Relaxed structures: Pu2Pd2In

Films of Pu2Pd2In with (101) faces were cut to different thicknesses. Each has the bulk's composition, and bare surfaces. The in-plane lattice was held at the bulk's, and all atoms relaxed.

The (101) surface of Pu2Pd2In (P4/mbm), 3.5 Å film, spin-polarized, not the ground state, relaxed in PBEsol:
10
Lattice="7.4303 0 0 0 8.396 0 0 0 15.9211" pbc="T T F"
In 0.743 0.349 6.442
Pu 4.458 0.877 6.453
Pu 0.743 5.351 7.827
Pd 2.324 2.342 7.876
Pd 6.592 2.342 7.876
Pd 2.877 7.522 8.045
Pd 6.039 7.522 8.045
Pu 4.458 4.512 8.094
Pu 0.743 0.59 9.468
In 4.458 1.119 9.479

The (101) surface of Pu2Pd2In (P4/mbm), 5.2 Å film, spin-polarized, not the ground state, relaxed in PBEsol:
15
Lattice="7.4303 0 0 0 8.396 0 0 0 17.651" pbc="T T F"
Pd 2.558 6.979 6.976
Pu 6.5 2.369 7.254
In 7.338 7.454 7.363
Pd 4.76 0.113 7.602
Pu 1.352 4.459 7.615
Pd 1.524 1.19 7.839
Pu 4.853 5.519 8.006
In 3.715 2.378 8.825
Pu 2.578 7.632 9.645
Pd 5.906 3.566 9.812
Pu 6.078 0.296 10.036
Pd 2.67 4.642 10.049
In 0.093 5.697 10.288
Pu 0.93 2.386 10.397
Pd 4.873 6.172 10.675

The (101) surface of Pu2Pd2In (P4/mbm), 6.9 Å film, spin-polarized, not the ground state, relaxed in PBEsol:
20
Lattice="7.4303 0 0 0 8.396 0 0 0 19.3809" pbc="T T F"
Pu 6.239 2.146 6.731
Pd 2.596 6.76 6.886
In 7.396 7.414 7.259
Pd 4.727 8.372 7.497
Pu 1.284 4.392 7.703
Pd 1.107 1.434 8.235
Pu 4.913 5.503 8.319
In 3.711 2.3 8.875
Pd 6.44 3.287 9.282
Pu 2.453 7.672 9.471
Pu 6.168 0.371 9.91
Pd 2.725 4.756 10.099
In 7.426 5.743 10.506
Pu 1.198 2.54 11.061
Pd 4.822 6.609 11.146
Pu 5 3.65 11.678
Pd 1.012 8.067 11.884
In 3.681 0.629 12.122
Pd 6.312 1.283 12.495
Pu 2.524 5.897 12.649
